Computed properties of RbNaLiSb (R3m)

RbNaLiSb was derived from RbNaLiAs (R3m) by replacing As by Sb.

How was it computed?
We optimised the atoms and lattice with plane-wave HSE06 in VASP, keeping the symmetry. For comparison we relaxed it with r2SCAN (VASP) and the machine-learned potential PET-OMat-S.

Computing times, on virtual CPUs of a shared Intel Xeon server
Method | k-points | One run
HSE06 (VASP) | 5×5×5 | 6.8 min on 16 CPUs
r2SCAN (VASP) | 9×9×9 | 3.4 min on 1 CPU
r2SCAN+rVV10 (VASP) | 9×9×9 | 9.5 min on 1 CPU
mBEEF (VASP) | 9×9×9 | 5.1 min on 1 CPU
HSE12s (VASP) | 5×5×5 | 9.1 min on 8 CPUs
PET-OMat-S | n/a | under 1 s on 1 CPU
One run is the wall time to compute the 4-atom cell from scratch, at fixed geometry with those k-points, plus any analysis of its bands, orbitals and charges, which differs between methods. Semilocal runs correct the energies, forces and stresses of HSE06 (VASP) for a coarse k-mesh, and a single run's time leaves them out.

Spin-orbit coupling is left out of the properties listed below, though the crystal holds Sb.

Where are the atoms?
{"space_group": "R3m (No. 160, hexagonal axes)", "abc_angstrom": [5.059, 5.059, 19.32], "angles": [90, 90, 120], "sites": [["Li", "3a", 0, 0, 0.5353], ["Na", "3a", 0, 0, 0.8186], ["Sb", "3a", 0, 0, 0.2034], ["Rb", "3a", 0, 0, 0.0005]]}

What does the calculation predict?
Property | HSE06 | r2SCAN | PET-OMat-S
Band gap (eV) | 0.64 | 0.50 | n/a
Formation energy (eV/atom) | −0.521 | −0.585 | −0.446
Volume per atom (Å³) | 35.68 | 35.82 | 36.26
Bulk modulus (GPa) | n/a | n/a | 12
Harmonic-mean electron mass (m_e) | n/a | 0.169 | n/a
Shear modulus (GPa) | n/a | n/a | 8

In HSE06 the gap is nearly direct. LDA in the program GPAW disagrees on the band gap, giving 0.06 eV. Local-orbital WC in the program SIESTA disagrees on the band gap, giving 0.12 eV.

What is known of its stability?
At 0 K, PBEsol in the program VASP finds no imaginary vibration at the zone centre.